Relaxed structures: TaS2

In TaS2, a fraction x of the Ta atoms was replaced by Nb. Every composition used one cell of 12 atoms with 4 of these sites, and the atoms and the lattice relaxed.

Ta3NbS8 (P-3m1), relaxed in rVV10 (our DFT code):
{"group": "P-3m1", "cell": {"a": 6.818, "c": 5.959}, "sites": [["Nb", "1a", 0, 0, 0], ["S", "2d", "1/3", "2/3", 0.258], ["S", "6i", 0.1677, 0.3355, 0.741], ["Ta", "3e", 0, 0.5, 0]]}

TaNbS4 (P2/m), relaxed in r2SCAN+D3(BJ) (our DFT code):
{"group": "P2/m", "cell": {"a": 5.837, "b": 3.369, "c": 5.918, "beta": 90.01}, "sites": [["Nb", "1a", 0, 0, 0], ["S", "2m", 0.3356, 0, 0.2563], ["S", "2n", 0.169, 0.5, 0.7426], ["Ta", "1e", 0.5, 0.5, 0]]}

TaNbS4 (P2/m), relaxed in rVV10 (our DFT code):
{"group": "P2/m", "cell": {"a": 5.909, "b": 3.41, "c": 5.95, "beta": 90.0}, "sites": [["Nb", "1a", 0, 0, 0], ["S", "2m", 0.3354, 0, 0.2589], ["S", "2n", 0.1688, 0.5, 0.7401], ["Ta", "1e", 0.5, 0.5, 0]]}

TaNbS4 (P2/m), relaxed in optB88-vdW (SIESTA):
{"group": "P2/m", "cell": {"a": 5.882, "b": 3.395, "c": 5.925, "beta": 90.0}, "sites": [["Nb", "1a", 0, 0, 0], ["S", "2m", 0.3357, 0, 0.259], ["S", "2n", 0.1691, 0.5, 0.7399], ["Ta", "1e", 0.5, 0.5, 0]]}

TaNb3S8 (P-3m1), relaxed in rVV10 (our DFT code):
{"group": "P-3m1", "cell": {"a": 6.823, "c": 5.941}, "sites": [["Nb", "3e", 0, 0.5, 0], ["S", "2d", "1/3", "2/3", 0.7391], ["S", "6i", 0.1656, 0.3313, 0.2599], ["Ta", "1a", 0, 0, 0]]}
